Crystal record: TiIrAs (P-62m)

TiIrAs was modelled from TiRhAs (P-62m) by replacing Rh by Ir.

We optimised the atoms and lattice with plane-wave r2SCAN in our DFT code, keeping the symmetry. For comparison we relaxed it with the hybrid HSE06 (our DFT code), PBEsol (our DFT code) and the machine-learned potential PET-OMat-S.

Computing times, on virtual CPUs of a shared AMD EPYC server
Method | k-points | One run
r2SCAN (our DFT code) | 5×5×8 | 52 s on 1 CPU
r2SCAN (VASP) | 5×5×8 | not given
PBEsol (our DFT code) | 5×5×8 | 31 s on 1 CPU
MS-PBEl (VASP) | 5×5×8 | not given
TPSS (VASP) | 5×5×8 | not given
HSE06 (our DFT code) | 5×5×8 | 66 s on 4 CPUs
PET-OMat-S | n/a | under 1 s on 1 CPU
PBEsol+DMFT (w2dynamics) | 12×8×8 | not given
One run is the wall time to compute the 9-atom cell from scratch, at fixed geometry with those k-points, plus any analysis of its bands, orbitals and charges, which differs between methods. DMFT's k-points and times are for primitive cells, which can have fewer atoms, and one run covers its bands and all the iterations of its loop.

HSE06 tends to make a metal's bands too wide and its moments too large, so a GGA is often nearer to measurement. The density of states is a broadened average over interpolated bands, and can be 20% or more from the value at the Fermi level itself.

The crystal is hexagonal (P-62m). Its primitive cell in JSON:
{"lattice_angstrom": [[6.4292, 0.0, 0.0], [-3.2146, 5.5678, 0.0], [0.0, 0.0, 3.8285]], "species": ["Ti", "Ti", "Ti", "As", "As", "As", "Ir", "Ir", "Ir"], "fractional": [[0.4117, 0.0, 0.0], [0.5883, 0.5883, 0.0], [0.0, 0.4117, 0.0], [0.0, 0.0, 0.0], [0.3333, 0.6667, 0.5], [0.6667, 0.3333, 0.5], [0.7413, 0.0, 0.5], [0.2587, 0.2587, 0.5], [0.0, 0.7413, 0.5]]}

Property | r2SCAN | HSE06 | PBEsol | PET-OMat-S
Formation energy (eV/atom) | −0.743 | −0.826 | −0.706 | −0.638
Volume per atom (Å³) | 15.23 | 15.00 | 14.99 | 15.57
Bulk modulus (GPa) | n/a | n/a | 215 | 184
Density of states at E_F (states/eV per atom) | 0.72 | 0.42 | 0.81 | n/a
Shear modulus (GPa) | n/a | n/a | 77 | 59
Debye temperature from elasticity (K) | n/a | n/a | 349 | 309
Highest phonon at Γ (cm⁻¹) | n/a | 290 | 284 | 275

It has no band gap in r2SCAN, and the states at the Fermi level are mainly Ti d and Ir d. It has none in HSE06 either. Dynamical mean-field theory (PBEsol+DMFT in w2dynamics; U = 3.7 eV and J = 0.57 eV on Ti d; a static U of 2 eV on As p) describes the paramagnet at 600 K. Such results depend on U and J, and some true Mott insulators stay metals. The paramagnet is a Fermi liquid. It has a mass enhancement of 1.1 and no large unscreened d moment.

At 0 K, PBEsol finds no imaginary vibration at the zone centre.